Relaxed structures: Cs2NiO2

In Cs2NiO2, every Ni atom was replaced by Co or Cu. Each began in the structure of Cs2NiO2, and the atoms and the lattice relaxed within its symmetry.

Cs2CoO2 (I4/mmm), spin-polarized, relaxed in PBEsol (VASP):
{"group": "I4/mmm", "cell": {"a": 4.3, "c": 13.792}, "sites": [["Co", "2a", 0, 0, 0], ["Cs", "4e", 0, 0, 0.3455], ["O", "4e", 0, 0, 0.1236]]}

Cs2CuO2 (I4/mmm), spin-polarized, relaxed in PBEsol (VASP):
{"group": "I4/mmm", "cell": {"a": 4.289, "c": 13.624}, "sites": [["Cs", "4e", 0, 0, 0.3469], ["Cu", "2a", 0, 0, 0], ["O", "4e", 0, 0, 0.1267]]}
